Relaxed structures: MnAu9Ag2

One point defect at a time was put into MnAu9Ag2: Au-on-Ag antisite; O interstitial. The perfect cell has 24 atoms. Its lattice was held, and the atoms relaxed.

MnAu9Ag2 (P4/mmm), spin-polarized, not the ground state, relaxed in r2SCAN:
{"group": "P4/mmm", "cell": {"a": 4.127, "c": 12.193}, "sites": [["Ag", "2g", 0, 0, 0.3328], ["Au", "1c", 0.5, 0.5, 0], ["Au", "2e", 0, 0.5, 0.5], ["Au", "2h", 0.5, 0.5, 0.3322], ["Au", "4i", 0, 0.5, 0.1628], ["Mn", "1a", 0, 0, 0]]}

A neutral Au-on-Ag antisite in MnAu9Ag2 (P4/mmm), 24-atom cell, spin-polarized, not the ground state, relaxed in r2SCAN:
{"group": "I4mm", "cell": {"a": 5.837, "c": 24.387}, "sites": [["Ag", "2a", 0, 0, 0.3338], ["Ag", "2a", 0, 0, 0.6664], ["Ag", "2a", 0, 0, 0.8334], ["Au", "2a", 0, 0, 0.1664], ["Au", "4b", 0, 0.5, 0.1661], ["Au", "4b", 0, 0.5, 0.334], ["Au", "4b", 0, 0.5, 0.4999], ["Au", "8c", 0.2495, 0.2495, 0.7502], ["Au", "8c", 0.2496, 0.2496, 0.5811], ["Au", "8c", 0.2499, 0.2499, 0.4186], ["Mn", "2a", 0, 0, 0.5004], ["Mn", "2a", 0, 0, 0.9996]]}

A neutral Au-on-Ag antisite in MnAu9Ag2 (P4/mmm), 24-atom cell, spin-polarized, not the ground state, relaxed in PBEsol:
{"group": "I4mm", "cell": {"a": 5.769, "c": 24.114}, "sites": [["Ag", "2a", 0, 0, 0.3341], ["Ag", "2a", 0, 0, 0.6661], ["Ag", "2a", 0, 0, 0.8338], ["Au", "2a", 0, 0, 0.166], ["Au", "4b", 0, 0.5, 0.1659], ["Au", "4b", 0, 0.5, 0.3342], ["Au", "4b", 0, 0.5, 0.4999], ["Au", "8c", 0.2496, 0.2496, 0.5808], ["Au", "8c", 0.2496, 0.2496, 0.7503], ["Au", "8c", 0.25, 0.25, 0.4189], ["Mn", "2a", 0, 0, 0.5003], ["Mn", "2a", 0, 0, 0.9996]]}

A neutral O interstitial in MnAu9Ag2 (P4/mmm), 24-atom cell, spin-polarized, not the ground state, relaxed in r2SCAN:
25
Lattice="-4.1272 4.1272 0 -4.1272 -4.1272 0 4.1272 0 12.1934" pbc="T T T"
Au -6.191 0 1.617
Au -2.064 0 1.949
Au -4.127 -2.064 1.976
Au -4.127 2.064 1.976
O -6.191 0 3.813
Au -2.064 -1.899 4.138
Ag -4.01 0 4.099
Ag -0.117 0 4.099
Au -2.064 1.899 4.138
Au 0 -2.064 6.147
Au 0 2.064 6.147
Au -2.064 0 6.218
Au 2.064 0 6.307
Au -2.064 -2.046 8.194
Ag -4.109 0 8.184
Ag -0.018 0 8.184
Au -2.064 2.046 8.194
Au 0 -2.064 10.204
Au -2.064 0 10.232
Au 2.064 0 10.161
Au 0 2.064 10.204
Au 2.064 -1.984 12.134
Mn 0.037 0 12.147
Mn 4.09 0 12.147
Au 2.064 1.984 12.134

A neutral O interstitial in MnAu9Ag2 (P4/mmm), 24-atom cell, spin-polarized, not the ground state, relaxed in PBEsol:
25
Lattice="-4.0795 4.0795 0 -4.0795 -4.0795 0 4.0795 0 12.0571" pbc="T T T"
Au -6.119 0 1.583
Au -2.04 0 1.931
Au -4.079 -2.04 1.955
Au -4.079 2.04 1.955
O -6.119 0 3.74
Au -2.04 -1.883 4.094
Ag -3.968 0 4.057
Ag -0.111 0 4.057
Au -2.04 1.883 4.094
Au 0 -2.04 6.081
Au 0 2.04 6.081
Au -2.04 0 6.153
Au 2.04 0 6.216
Au -2.04 -2.022 8.108
Ag -4.063 0 8.098
Ag -0.016 0 8.098
Au -2.04 2.022 8.108
Au 2.04 0 10.045
Au 0 -2.04 10.096
Au -2.04 0 10.137
Au 0 2.04 10.096
Au 2.04 -1.952 11.998
Mn 0.042 0 12.008
Mn 4.038 0 12.008
Au 2.04 1.952 11.998
